Relaxed structures: TiRh8

Films of TiRh8 with (110) faces were cut to different thicknesses. Each has the bulk's composition, and bare surfaces. Indices refer to the conventional cell of the ordered crystal (I4/mmm). On the cubic axes of the simpler crystal in which Ti and Rh aren't told apart, (110) is of the type {100}. The in-plane lattice was held at the bulk's, and all atoms relaxed.

The (110) surface of TiRh8 (I4/mmm), 5.7 Å film, relaxed in r2SCAN:
9
Lattice="3.8069 0 0 -1.9035 5.7231 0 0 0 16.7782" pbc="T T F"
Rh 0 0 6.589
Rh 1.903 1.875 6.578
Rh 0 3.848 6.578
Ti 1.903 0 8.389
Rh 0 1.902 8.389
Rh 1.903 3.821 8.389
Rh 0 0 10.189
Rh 1.903 1.875 10.2
Rh 0 3.848 10.2

The (110) surface of TiRh8 (I4/mmm), 5.7 Å film, relaxed in PBEsol:
9
Lattice="3.788 0 0 -1.894 5.6905 0 0 0 16.7782" pbc="T T F"
Rh 0 0 6.598
Rh 1.894 1.864 6.584
Rh 0 3.826 6.584
Ti 1.894 0 8.389
Rh 0 1.897 8.389
Rh 1.894 3.793 8.389
Rh 0 0 10.18
Rh 1.894 1.864 10.194
Rh 0 3.826 10.194

The (110) surface of TiRh8 (I4/mmm), 11.4 Å film, relaxed in r2SCAN:
18
Lattice="3.8069 0 0 -1.9035 5.7231 0 0 0 22.4673" pbc="T T F"
Rh 0 0 6.563
Rh 1.903 1.891 6.56
Rh 0 3.832 6.56
Ti 1.903 0 8.381
Rh 0 1.881 8.373
Rh 1.903 3.842 8.373
Rh 0 0 10.26
Rh 1.903 1.902 10.267
Rh 0 3.822 10.267
Rh 1.903 0 12.208
Rh 0 1.902 12.2
Rh 1.903 3.822 12.2
Ti 0 0 14.086
Rh 1.903 1.881 14.094
Rh 0 3.842 14.094
Rh 1.903 0 15.904
Rh 0 1.891 15.907
Rh 1.903 3.832 15.907

The (110) surface of TiRh8 (I4/mmm), 11.4 Å film, relaxed in PBEsol:
18
Lattice="3.788 0 0 -1.894 5.6905 0 0 0 22.4673" pbc="T T F"
Rh 0 0 6.587
Rh 1.894 1.883 6.582
Rh 0 3.808 6.582
Ti 1.894 0 8.378
Rh 0 1.879 8.392
Rh 1.894 3.812 8.392
Rh 0 0 10.273
Rh 1.894 1.891 10.276
Rh 0 3.8 10.276
Rh 1.894 0 12.194
Rh 0 1.891 12.191
Rh 1.894 3.8 12.191
Ti 0 0 14.089
Rh 1.894 1.879 14.076
Rh 0 3.812 14.076
Rh 1.894 0 15.88
Rh 0 1.883 15.885
Rh 1.894 3.808 15.885

The (110) surface of TiRh8 (I4/mmm), 17.1 Å film, relaxed in r2SCAN:
27
Lattice="3.8069 0 0 -1.9035 5.7231 0 0 0 28.1564" pbc="T T F"
Rh 0 0 6.542
Rh 1.903 1.894 6.544
Rh 0 3.829 6.544
Ti 1.903 0 8.359
Rh 0 1.879 8.357
Rh 1.903 3.844 8.357
Rh 0 0 10.243
Rh 1.903 1.898 10.254
Rh 0 3.825 10.254
Rh 1.903 0 12.192
Rh 0 1.902 12.185
Rh 1.903 3.821 12.185
Ti 0 0 14.078
Rh 1.903 1.882 14.078
Rh 0 3.841 14.078
Rh 1.903 0 15.965
Rh 0 1.902 15.971
Rh 1.903 3.821 15.971
Rh 0 0 17.913
Rh 1.903 1.898 17.903
Rh 0 3.825 17.903
Ti 1.903 0 19.798
Rh 0 1.879 19.8
Rh 1.903 3.844 19.8
Rh 0 0 21.614
Rh 1.903 1.894 21.613
Rh 0 3.829 21.613

The (110) surface of TiRh8 (I4/mmm), 17.1 Å film, relaxed in PBEsol:
27
Lattice="3.788 0 0 -1.894 5.6905 0 0 0 28.1564" pbc="T T F"
Rh 0 0 6.583
Rh 1.894 1.886 6.583
Rh 0 3.804 6.583
Ti 1.894 0 8.375
Rh 0 1.876 8.392
Rh 1.894 3.814 8.392
Rh 0 0 10.273
Rh 1.894 1.888 10.278
Rh 0 3.803 10.278
Rh 1.894 0 12.196
Rh 0 1.893 12.194
Rh 1.894 3.798 12.194
Ti 0 0 14.078
Rh 1.894 1.878 14.078
Rh 0 3.813 14.078
Rh 1.894 0 15.96
Rh 0 1.893 15.962
Rh 1.894 3.798 15.962
Rh 0 0 17.884
Rh 1.894 1.888 17.879
Rh 0 3.803 17.879
Ti 1.894 0 19.781
Rh 0 1.876 19.764
Rh 1.894 3.814 19.764
Rh 0 0 21.573
Rh 1.894 1.886 21.573
Rh 0 3.804 21.573

The (110) surface of TiRh8 (I4/mmm), 22.8 Å film, relaxed in r2SCAN:
36
Lattice="3.8069 0 0 -1.9035 5.7231 0 0 0 33.8455" pbc="T T F"
Rh 0 0 6.526
Rh 1.903 1.894 6.526
Rh 0 3.829 6.526
Ti 1.903 0 8.343
Rh 0 1.879 8.34
Rh 1.903 3.844 8.34
Rh 0 0 10.226
Rh 1.903 1.898 10.237
Rh 0 3.826 10.237
Rh 1.903 0 12.176
Rh 0 1.902 12.168
Rh 1.903 3.821 12.168
Ti 0 0 14.063
Rh 1.903 1.881 14.061
Rh 0 3.842 14.061
Rh 1.903 0 15.945
Rh 0 1.9 15.958
Rh 1.903 3.823 15.958
Rh 0 0 17.901
Rh 1.903 1.9 17.887
Rh 0 3.823 17.887
Ti 1.903 0 19.782
Rh 0 1.881 19.785
Rh 1.903 3.842 19.785
Rh 0 0 21.67
Rh 1.903 1.902 21.678
Rh 0 3.821 21.678
Rh 1.903 0 23.62
Rh 0 1.898 23.608
Rh 1.903 3.826 23.608
Ti 0 0 25.502
Rh 1.903 1.879 25.506
Rh 0 3.844 25.506
Rh 1.903 0 27.32
Rh 0 1.894 27.32
Rh 1.903 3.829 27.32

The (110) surface of TiRh8 (I4/mmm), 22.8 Å film, relaxed in PBEsol:
36
Lattice="3.788 0 0 -1.894 5.6905 0 0 0 33.8455" pbc="T T F"
Rh 0 0 6.583
Rh 1.894 1.885 6.581
Rh 0 3.806 6.581
Ti 1.894 0 8.375
Rh 0 1.877 8.391
Rh 1.894 3.813 8.391
Rh 0 0 10.272
Rh 1.894 1.887 10.277
Rh 0 3.804 10.277
Rh 1.894 0 12.196
Rh 0 1.893 12.192
Rh 1.894 3.798 12.192
Ti 0 0 14.08
Rh 1.894 1.877 14.077
Rh 0 3.813 14.077
Rh 1.894 0 15.957
Rh 0 1.89 15.964
Rh 1.894 3.8 15.964
Rh 0 0 17.888
Rh 1.894 1.89 17.881
Rh 0 3.8 17.881
Ti 1.894 0 19.765
Rh 0 1.877 19.769
Rh 1.894 3.813 19.769
Rh 0 0 21.65
Rh 1.894 1.893 21.653
Rh 0 3.798 21.653
Rh 1.894 0 23.574
Rh 0 1.887 23.568
Rh 1.894 3.804 23.568
Ti 0 0 25.471
Rh 1.894 1.877 25.455
Rh 0 3.813 25.455
Rh 1.894 0 27.263
Rh 0 1.885 27.265
Rh 1.894 3.806 27.265
